Relaxed structures: Al4Sb3P

In Al4Sb3P, one Sb atom in 12 was replaced by Si, Ge or Te. All runs used one cell of 32 atoms, in which the atoms and the lattice relaxed.

Si substituting for Sb in Al4Sb3P (P-43m), 1 in 12, spin-polarized, relaxed in PBE (VASP):
{"group": "I-42m", "cell": {"a": 12.018, "c": 12.032}, "sites": [["Al", "8i", 0.1231, 0.1231, 0.8924], ["Al", "8i", 0.1339, 0.1339, 0.3827], ["Al", "16j", 0.1333, 0.3664, 0.1184], ["P", "8i", 0.2478, 0.2478, 0.9995], ["Sb", "2b", 0, 0, 0.5], ["Sb", "4c", 0, 0.5, 0], ["Sb", "16j", 0.0011, 0.2476, 0.7516], ["Si", "2a", 0, 0, 0]]}

Ge substituting for Sb in Al4Sb3P (P-43m), 1 in 12, spin-polarized, relaxed in PBE (VASP):
{"group": "I-42m", "cell": {"a": 12.029, "c": 12.04}, "sites": [["Al", "8i", 0.1246, 0.1246, 0.8915], ["Al", "8i", 0.1335, 0.1335, 0.3825], ["Al", "16j", 0.1333, 0.3666, 0.1183], ["Ge", "2a", 0, 0, 0], ["P", "8i", 0.2484, 0.2484, 0.9996], ["Sb", "2b", 0, 0, 0.5], ["Sb", "4c", 0, 0.5, 0], ["Sb", "16j", 0.001, 0.2479, 0.7516]]}

Te substituting for Sb in Al4Sb3P (P-43m), 1 in 12, relaxed in PBE (VASP):
{"group": "I-42m", "cell": {"a": 12.112, "c": 12.072}, "sites": [["Al", "8i", 0.1323, 0.1323, 0.383], ["Al", "8i", 0.1372, 0.1372, 0.8796], ["Al", "16j", 0.132, 0.3668, 0.6172], ["P", "8i", 0.2494, 0.2494, 0.5011], ["Sb", "2b", 0, 0, 0.5], ["Sb", "4c", 0, 0.5, 0], ["Sb", "16j", 0.0013, 0.25, 0.2494], ["Te", "2a", 0, 0, 0]]}
